Relaxed structures: La2RhAuC

In La2RhAuC, every Au atom was replaced by Cu or Zn. Each began in the structure of La2RhAuC, and the atoms and the lattice relaxed within its symmetry.

La2RhAuC (P4/mmm), relaxed in PBEsol (our DFT code):
{"group": "P4/mmm", "cell": {"a": 5.274, "c": 3.851}, "sites": [["Au", "1c", 0.5, 0.5, 0], ["C", "1b", 0, 0, 0.5], ["La", "2e", 0, 0.5, 0.5], ["Rh", "1a", 0, 0, 0]]}

La2RhAuC (P4/mmm), relaxed in vdW-DF2 (VASP):
{"group": "P4/mmm", "cell": {"a": 5.503, "c": 3.981}, "sites": [["Au", "1c", 0.5, 0.5, 0], ["C", "1b", 0, 0, 0.5], ["La", "2e", 0, 0.5, 0.5], ["Rh", "1a", 0, 0, 0]]}

La2RhAuC (P4/mmm), relaxed in r2SCAN+D3(BJ)+SOC (our DFT code):
{"group": "P4/mmm", "cell": {"a": 5.318, "c": 3.86}, "sites": [["Au", "1c", 0.5, 0.5, 0], ["C", "1b", 0, 0, 0.5], ["La", "2e", 0, 0.5, 0.5], ["Rh", "1a", 0, 0, 0]]}

La2RhAuC (P4/mmm), relaxed in HSE06 (our DFT code):
{"group": "P4/mmm", "cell": {"a": 5.353, "c": 3.858}, "sites": [["Au", "1c", 0.5, 0.5, 0], ["C", "1b", 0, 0, 0.5], ["La", "2e", 0, 0.5, 0.5], ["Rh", "1a", 0, 0, 0]]}

La2RhAuC (P4/mmm), relaxed in HSE12+SOC (our DFT code):
{"group": "P4/mmm", "cell": {"a": 5.353, "c": 3.85}, "sites": [["Au", "1c", 0.5, 0.5, 0], ["C", "1b", 0, 0, 0.5], ["La", "2e", 0, 0.5, 0.5], ["Rh", "1a", 0, 0, 0]]}

La2RhCuC (P4/mmm), relaxed in PBEsol (our DFT code):
{"group": "P4/mmm", "cell": {"a": 5.232, "c": 3.833}, "sites": [["C", "1b", 0, 0, 0.5], ["Cu", "1c", 0.5, 0.5, 0], ["La", "2e", 0, 0.5, 0.5], ["Rh", "1a", 0, 0, 0]]}

La2RhCuC (P4/mmm), relaxed in vdW-DF2 (VASP):
{"group": "P4/mmm", "cell": {"a": 5.448, "c": 3.961}, "sites": [["C", "1b", 0, 0, 0.5], ["Cu", "1c", 0.5, 0.5, 0], ["La", "2e", 0, 0.5, 0.5], ["Rh", "1a", 0, 0, 0]]}

La2RhCuC (P4/mmm), relaxed in r2SCAN+D3(BJ)+SOC (our DFT code):
{"group": "P4/mmm", "cell": {"a": 5.279, "c": 3.842}, "sites": [["C", "1b", 0, 0, 0.5], ["Cu", "1c", 0.5, 0.5, 0], ["La", "2e", 0, 0.5, 0.5], ["Rh", "1a", 0, 0, 0]]}

La2RhCuC (P4/mmm), relaxed in HSE06 (our DFT code):
{"group": "P4/mmm", "cell": {"a": 5.313, "c": 3.846}, "sites": [["C", "1b", 0, 0, 0.5], ["Cu", "1c", 0.5, 0.5, 0], ["La", "2e", 0, 0.5, 0.5], ["Rh", "1a", 0, 0, 0]]}

La2RhCuC (P4/mmm), relaxed in HSE12+SOC (our DFT code):
{"group": "P4/mmm", "cell": {"a": 5.317, "c": 3.841}, "sites": [["C", "1b", 0, 0, 0.5], ["Cu", "1c", 0.5, 0.5, 0], ["La", "2e", 0, 0.5, 0.5], ["Rh", "1a", 0, 0, 0]]}

La2RhZnC (P4/mmm), relaxed in PBEsol (our DFT code):
{"group": "P4/mmm", "cell": {"a": 5.277, "c": 3.848}, "sites": [["C", "1b", 0, 0, 0.5], ["La", "2e", 0, 0.5, 0.5], ["Rh", "1a", 0, 0, 0], ["Zn", "1c", 0.5, 0.5, 0]]}

La2RhZnC (P4/mmm), relaxed in vdW-DF2 (VASP):
{"group": "P4/mmm", "cell": {"a": 5.502, "c": 3.973}, "sites": [["C", "1b", 0, 0, 0.5], ["La", "2e", 0, 0.5, 0.5], ["Rh", "1a", 0, 0, 0], ["Zn", "1c", 0.5, 0.5, 0]]}

La2RhZnC (P4/mmm), relaxed in r2SCAN+D3(BJ)+SOC (our DFT code):
{"group": "P4/mmm", "cell": {"a": 5.326, "c": 3.859}, "sites": [["C", "1b", 0, 0, 0.5], ["La", "2e", 0, 0.5, 0.5], ["Rh", "1a", 0, 0, 0], ["Zn", "1c", 0.5, 0.5, 0]]}

La2RhZnC (P4/mmm), relaxed in HSE06 (our DFT code):
{"group": "P4/mmm", "cell": {"a": 5.365, "c": 3.854}, "sites": [["C", "1b", 0, 0, 0.5], ["La", "2e", 0, 0.5, 0.5], ["Rh", "1a", 0, 0, 0], ["Zn", "1c", 0.5, 0.5, 0]]}

La2RhZnC (P4/mmm), relaxed in HSE12+SOC (our DFT code):
{"group": "P4/mmm", "cell": {"a": 5.37, "c": 3.847}, "sites": [["C", "1b", 0, 0, 0.5], ["La", "2e", 0, 0.5, 0.5], ["Rh", "1a", 0, 0, 0], ["Zn", "1c", 0.5, 0.5, 0]]}

La2RhCuC (P4/mmm), held on the lattice of La2RhAuC, relaxed in r2SCAN (our DFT code):
{"group": "P4/mmm", "cell": {"a": 5.356, "c": 3.873}, "sites": [["C", "1b", 0, 0, 0.5], ["Cu", "1c", 0.5, 0.5, 0], ["La", "2e", 0, 0.5, 0.5], ["Rh", "1a", 0, 0, 0]]}

La2RhCuC (P4/mmm), held on the lattice of La2RhAuC, relaxed in PBEsol (our DFT code):
{"group": "P4/mmm", "cell": {"a": 5.274, "c": 3.851}, "sites": [["C", "1b", 0, 0, 0.5], ["Cu", "1c", 0.5, 0.5, 0], ["La", "2e", 0, 0.5, 0.5], ["Rh", "1a", 0, 0, 0]]}

La2RhCuC (P4/mmm), held on the lattice of La2RhAuC, relaxed in vdW-DF2 (VASP):
{"group": "P4/mmm", "cell": {"a": 5.503, "c": 3.981}, "sites": [["C", "1b", 0, 0, 0.5], ["Cu", "1c", 0.5, 0.5, 0], ["La", "2e", 0, 0.5, 0.5], ["Rh", "1a", 0, 0, 0]]}

La2RhCuC (P4/mmm), held on the lattice of La2RhAuC, relaxed in r2SCAN+D3(BJ)+SOC (our DFT code):
{"group": "P4/mmm", "cell": {"a": 5.318, "c": 3.86}, "sites": [["C", "1b", 0, 0, 0.5], ["Cu", "1c", 0.5, 0.5, 0], ["La", "2e", 0, 0.5, 0.5], ["Rh", "1a", 0, 0, 0]]}

La2RhCuC (P4/mmm), held on the lattice of La2RhAuC, relaxed in HSE06 (our DFT code):
{"group": "P4/mmm", "cell": {"a": 5.353, "c": 3.858}, "sites": [["C", "1b", 0, 0, 0.5], ["Cu", "1c", 0.5, 0.5, 0], ["La", "2e", 0, 0.5, 0.5], ["Rh", "1a", 0, 0, 0]]}

La2RhCuC (P4/mmm), held on the lattice of La2RhAuC, relaxed in HSE12+SOC (our DFT code):
{"group": "P4/mmm", "cell": {"a": 5.353, "c": 3.85}, "sites": [["C", "1b", 0, 0, 0.5], ["Cu", "1c", 0.5, 0.5, 0], ["La", "2e", 0, 0.5, 0.5], ["Rh", "1a", 0, 0, 0]]}
